Relaxed structures: Sr2HfSnO6

One point defect at a time was put into Sr2HfSnO6: O vacancy (4-fold site); O vacancy (3-fold site); Sr vacancy. The perfect cell has 30 atoms. Its lattice was held, and the atoms relaxed.

Sr2HfSnO6 (C2/m), relaxed in LDA:
{"group": "C2/m", "cell": {"a": 9.819, "b": 5.681, "c": 5.717, "beta": 125.51}, "sites": [["Hf", "2c", 0, 0, 0.5], ["O", "4i", 0.2496, 0.5, 0.3281], ["O", "8j", 0.0431, 0.2501, 0.7937], ["Sn", "2b", 0, 0.5, 0], ["Sr", "4i", 0.2494, 0, 0.24]]}

A neutral O vacancy (4-fold site) in Sr2HfSnO6 (C2/m), 30-atom cell, relaxed in r2SCAN:
29
Lattice="-3.3621 0 4.7025 6.5806 0 4.7183 4.9714 8.6322 0.0079" pbc="T T T"
O 3.96 7.284 0.96
O 3.927 4.399 1.123
Sr 6.602 8.596 1.248
O 1.402 2.997 1.495
Hf 3.233 2.821 2.416
O 0.173 0.115 3.169
O 5.146 2.868 3.264
Sr 4.837 5.659 3.407
O 7.805 7.238 3.533
Sr 4.888 0.074 3.632
Sr 0.006 2.708 3.621
O 2.757 7.111 3.639
O 2.575 1.398 3.72
O 2.659 4.267 3.79
Sn 6.569 2.899 4.738
Sn 1.626 5.77 4.7
Sn 6.445 8.379 4.827
O 5.712 4.608 5.499
O 0.509 1.458 5.761
Sr 3.116 2.729 5.841
O 5.414 1.636 5.855
Sr 8.287 5.708 5.864
O 3.047 0.09 6.216
O 3.117 5.864 6.151
Hf 4.874 0.023 7.103
Hf 4.94 5.653 7.085
O 6.825 5.778 7.893
O 4.403 4.181 8.266
O 4.217 1.344 8.576

A neutral O vacancy (4-fold site) in Sr2HfSnO6 (C2/m), 30-atom cell, relaxed in LDA:
29
Lattice="-3.3242 0 4.6513 6.4947 0 4.6586 4.9094 8.5211 0.0037" pbc="T T T"
O 3.874 7.186 0.942
O 3.856 4.329 1.093
Sr 6.532 8.468 1.225
O 1.358 2.98 1.512
Hf 3.182 2.78 2.389
O 0.184 0.134 3.1
O 5.089 2.833 3.196
Sr 4.761 5.578 3.345
O 7.734 7.148 3.493
Sr 4.82 0.08 3.593
Sr 0 2.648 3.589
O 2.759 7.032 3.634
O 2.545 1.375 3.694
O 2.65 4.207 3.765
Sn 1.601 5.697 4.644
Sn 6.482 2.865 4.677
Sn 6.35 8.248 4.765
O 5.656 4.596 5.39
O 0.465 1.422 5.69
O 5.302 1.623 5.772
Sr 3.05 2.677 5.764
Sr 8.172 5.621 5.759
O 3.06 5.795 6.109
O 2.971 0.104 6.182
Hf 4.801 0.023 7.018
Hf 4.886 5.579 6.99
O 6.764 5.731 7.757
O 4.389 4.115 8.17
O 4.182 1.319 8.502

A neutral O vacancy (3-fold site) in Sr2HfSnO6 (C2/m), 30-atom cell, relaxed in r2SCAN:
29
Lattice="-3.3621 0 4.7025 6.5806 0 4.7183 4.9714 8.6322 0.0079" pbc="T T T"
O 3.979 7.247 1.03
O 3.871 4.386 1.067
O 1.402 2.848 1.538
Hf 3.279 2.873 2.366
O 5.201 2.89 3.238
Sr 4.823 0 3.489
Sr -0.064 3.022 3.582
Sr 4.907 5.611 3.59
O 2.759 1.444 3.734
O 2.79 7.183 3.718
O 7.731 7.189 3.741
O 2.682 4.292 3.785
O 7.654 4.34 3.793
Sn 1.348 0 4.403
Sn 6.599 2.861 4.74
Sn 1.628 5.771 4.732
O 5.588 1.386 5.74
O 0.558 1.469 5.74
O 5.53 7.163 5.748
Sr -1.696 0 5.78
Sr 3.224 2.801 5.833
O 5.48 4.246 5.777
Sr 8.195 5.831 5.841
O 3.013 0 6.193
O 3.012 5.784 6.248
Hf 4.767 0 6.999
Hf 4.888 5.759 7.077
O 6.81 5.742 7.948
O 4.399 1.45 8.429

A neutral O vacancy (3-fold site) in Sr2HfSnO6 (C2/m), 30-atom cell, relaxed in LDA:
29
Lattice="-3.3242 0 4.6513 6.4947 0 4.6586 4.9094 8.5211 0.0037" pbc="T T T"
O 3.898 7.165 0.978
O 3.778 4.345 1.051
O 1.36 2.778 1.558
Hf 3.235 2.835 2.336
O 5.151 2.866 3.163
Sr 4.767 0 3.457
Sr -0.069 3 3.556
Sr 4.84 5.521 3.56
O 2.755 1.412 3.697
O 2.791 7.083 3.68
O 7.665 7.109 3.701
O 2.661 4.213 3.774
O 7.57 4.308 3.778
Sn 1.317 0 4.318
Sn 6.513 2.824 4.682
Sn 1.604 5.697 4.678
O 5.484 1.356 5.633
O 0.536 1.459 5.647
Sr -1.659 0 5.706
O 5.363 4.176 5.706
O 5.445 7.062 5.651
Sr 3.183 2.73 5.755
Sr 8.092 5.791 5.759
O 2.952 0 6.147
O 2.945 5.743 6.212
Hf 4.708 0 6.916
Hf 4.82 5.686 6.991
O 6.736 5.655 7.818
O 4.376 1.438 8.335

A neutral Sr vacancy in Sr2HfSnO6 (C2/m), 30-atom cell, spin-polarized, relaxed in r2SCAN:
29
Lattice="-3.3621 0 4.7025 6.5806 0 4.7183 4.9714 8.6322 0.0079" pbc="T T T"
O 4.01 7.096 1.2
O 1.449 2.965 1.446
Hf 3.33 2.827 2.366
O 0.17 0 3.237
O 5.166 2.979 3.239
Sr -0.033 2.883 3.537
Sr 4.938 5.749 3.545
O 2.464 1.534 3.687
O 2.695 4.341 3.679
O 7.435 7.098 3.695
O 2.722 7.178 3.73
Sn 1.594 0 4.734
Sn 6.58 2.865 4.694
Sn 1.608 5.767 4.686
O 0.482 1.435 5.68
O 0.564 4.292 5.701
O 5.536 4.34 5.709
O 5.454 7.198 5.688
Sr -1.738 0 5.853
O 5.619 1.536 5.91
Sr 3.289 2.897 5.858
Sr 8.261 5.736 5.865
O 3.11 0 6.056
O 3.058 5.667 6.156
Hf 4.842 0 7.075
Hf 4.939 5.806 7.076
O 6.775 5.653 7.95
O 4.332 1.454 8.44
O 4.304 4.291 8.389

A neutral Sr vacancy in Sr2HfSnO6 (C2/m), 30-atom cell, spin-polarized, relaxed in LDA:
29
Lattice="-3.3242 0 4.6513 6.4947 0 4.6586 4.9094 8.5211 0.0037" pbc="T T T"
O 3.915 6.965 1.206
O 1.418 2.961 1.453
Hf 3.287 2.793 2.335
O 0.191 0 3.164
O 5.126 2.949 3.155
Sr -0.033 2.807 3.487
Sr 4.876 5.714 3.491
O 2.706 4.319 3.616
O 2.431 1.559 3.687
O 7.341 6.962 3.691
O 2.71 7.112 3.732
Sn 6.493 2.824 4.634
Sn 1.583 5.697 4.63
Sn 1.574 0 4.681
O 0.418 1.398 5.61
O 0.55 4.202 5.588
O 5.459 4.319 5.591
O 5.327 7.123 5.614
Sr -1.717 0 5.78
Sr 3.251 2.898 5.777
Sr 8.161 5.623 5.78
O 5.5 1.556 5.861
O 3.04 0 6.024
O 3.003 5.56 6.108
Hf 4.77 0 6.979
Hf 4.872 5.728 6.99
O 6.711 5.572 7.81
O 4.291 4.202 8.271
O 4.295 1.409 8.387
